Computed properties of Si2GeS6 (Fdd2)

This crystal was built from GeS2 (Fdd2) by replacing 66.7% of the Ge by Si in an ordered pattern.

Method
We optimised the atoms and lattice with plane-wave r2SCAN in our DFT code, keeping the symmetry. We then ran the hybrid HSE06 (VASP) on the result.

Computing times, on virtual CPUs of a shared Intel Xeon server
Method | k-points | One run
r2SCAN (our DFT code) | 4×4×4 | 3.1 min on 2 CPUs
rSCAN (VASP) | 4×4×4 | not given
DD-RSH-CAM (VASP) | 2×2×2 | not given
HSE06 (VASP) | 2×2×2 | not given
One run is the wall time to compute the 18-atom cell from scratch, at fixed geometry with those k-points, plus any analysis of its bands, orbitals and charges, which differs between methods. One run of DD-RSH-CAM (VASP) leaves out the run for its permittivity.

The formation energy's elemental references include the S8 molecule.

Properties
Method | Band gap (eV) | Formation energy (eV/atom) | Volume per atom (Å³) | Mean static permittivity
r2SCAN | 3.00 | −0.660 | 26.16 | 6.0
HSE06 | 3.80 | n/a | n/a | n/a

In r2SCAN the gap is nearly direct; the valence edge is mainly S p; the conduction edge is mainly S p and Ge s. The hybrid DD-RSH-CAM in the program VASP disagrees on the band gap, giving 4.78 eV. The machine-learned potential PET-OMat-S+D3(BJ) has no result, as it relaxes the crystal to another structure.

Stability
At 0 K, r2SCAN finds no imaginary vibration at the zone centre. Its r2SCAN energy of mixing from GeS2 and SiS2 in the Fdd2 structure is −4 meV/atom.

Structure
The crystal is orthorhombic (Fdd2). Its primitive cell in extended XYZ format, in Å:
18
Lattice="5.4003 0 3.8911 5.4003 0 -3.8911 0 11.2055 3.8911" pbc="T T T"
S 5.857 1.674 -2.595
S 4.944 9.531 1.296
S 2.244 7.277 3.241
S 3.156 3.928 3.241
S 6.233 2.834 1.842
S 4.568 8.371 5.733
S 7.268 8.437 3.788
S 3.532 2.768 -0.103
S 6.292 5.038 4.549
S 4.509 6.168 0.658
S 1.809 10.641 2.603
S 3.591 0.565 2.603
Ge 5.4 0 3.782
Ge 2.7 5.603 1.836
Si 6.689 8.676 5.84
Si 4.112 2.529 1.949
Si 6.812 3.074 3.895
Si 3.989 8.132 0.004